Crystal record: Ti2NbAl9 (C2/m)

The starting structure is that of TiAl3 (I4/mmm), with 1/3 of the Ti replaced by Nb in one ordered arrangement.

The DFT code relaxed the cell in PBEsol, with the DFT code's soft PAW datasets, plane waves to 420 eV, Gaussian smearing of 0.1 eV. A copy was also relaxed with the machine-learned potential PET-OMat-S.

Computing times, on virtual CPUs of a shared Intel Xeon (Granite Rapids) server
Method | k-points | One run
PBEsol | 9×9×3 | 1.7 min on 1 CPU
r2SCAN | 9×9×3 | 80 s on 1 CPU
PET-OMat-S | n/a | under 1 s on 1 CPU
One run is the wall time to compute the 12-atom cell from scratch, at fixed geometry with those k-points, plus any analysis of its bands, orbitals and charges, which differs between methods.

The density of states is a broadened average over interpolated bands, and can be 20% or more from the value at the Fermi level itself.

Property | PBEsol | PET-OMat-S
Formation energy (eV/atom) | −0.418 | −0.404
Volume per atom (Å³) | 15.60 | 15.91
Bulk modulus (GPa) | n/a | 110
Density of states within 0.4 eV of E_F (states/eV per atom) | 0.35 | n/a

It has no band gap in PBEsol.

At 0 K, PET-OMat-S finds no imaginary vibration in a supercell of 48 atoms.

The crystal is monoclinic (C2/m). Its primitive cell in POSCAR format:
Ti2NbAl9
1.0
4.6929 -1.9072 0.0022
4.6929 1.9072 0.0022
-4.6746 0 10.4546
Al Ti Nb
9 2 1
Direct
0.5024 0.5024 0.1692
0.7504 0.7504 0.0834
0.2517 0.2517 0.2505
0.5 0.5 0.5
0.7505 0.7505 0.417
0.2495 0.2495 0.583
0.4976 0.4976 0.8308
0.7483 0.7483 0.7495
0.2496 0.2496 0.9166
0.0014 0.0014 0.334
0.9986 0.9986 0.666
0 0 0